Monoclinic Mo5Ag3 from first principles

The starting structure is that of Mo (Im-3m), with 3/8 of the Mo replaced by Ag in one ordered arrangement.

Method
We optimised the atoms and lattice with plane-wave r2SCAN in VASP, keeping the symmetry. We then ran LDA (GPAW) on the result. For comparison we relaxed it with PBEsol (VASP) and the machine-learned potential PET-OMat-S.

Computing times, on virtual CPUs of a shared Intel Xeon server
Method | k-points | One run
r2SCAN (VASP) | 9×9×7 | not given
PBEsol (VASP) | 9×9×7 | not given
LDA (GPAW) | 9×9×7 | 3 min on 8 CPUs
LAK (VASP) | 9×9×7 | not given
PET-OMat-S | n/a | under 1 s on 1 CPU
One run is the wall time to compute the 8-atom cell from scratch, at fixed geometry with those k-points, plus any analysis of its bands, orbitals and charges, which differs between methods.

The density of states is a broadened average over interpolated bands, and can be 20% or more from the value at the Fermi level itself.

Structure
The crystal is monoclinic (C2/m). Its primitive cell in POSCAR format:
Mo5Ag3
1.0
4.914 -2.2418 -0.1104
4.914 2.2418 -0.1104
-2.3231 0 5.9397
Mo Ag
5 3
Direct
0.4863 0.4863 0.2503
0.7398 0.7398 0.1103
0 0 0.5
0.5137 0.5137 0.7497
0.2602 0.2602 0.8897
0 0 0
0.2465 0.2465 0.3836
0.7535 0.7535 0.6164

Properties
Formation energy (eV/atom): r2SCAN gives 0.553, PBEsol gives 0.503, PET-OMat-S gives 0.506
Volume per atom (Å³): r2SCAN gives 16.21, PBEsol gives 15.82, PET-OMat-S gives 16.40
Bulk modulus (GPa): PET-OMat-S gives 177
Density of states at E_F (states/eV per atom): r2SCAN gives 0.81, PBEsol gives 0.84, LDA gives 0.88

It has no band gap in r2SCAN, and the states at the Fermi level are mainly Mo d.

Stability
At 0 K, PET-OMat-S finds it unstable, with imaginary vibration in a supercell of 64 atoms (down to 42i cm⁻¹). In r2SCAN it is unstable against its elements.